Relaxed structures: ZrRu

In ZrRu, every Zr atom was replaced by Ti, Nb or Hf. Each began in the structure of ZrRu, and the atoms and the lattice relaxed within its symmetry.

NbRu (Pm-3m), held on the lattice of ZrRu, relaxed in PBEsol (GPAW):
{"group": "Pm-3m", "cell": {"a": 3.229}, "sites": [["Nb", "1b", 0.5, 0.5, 0.5], ["Ru", "1a", 0, 0, 0]]}
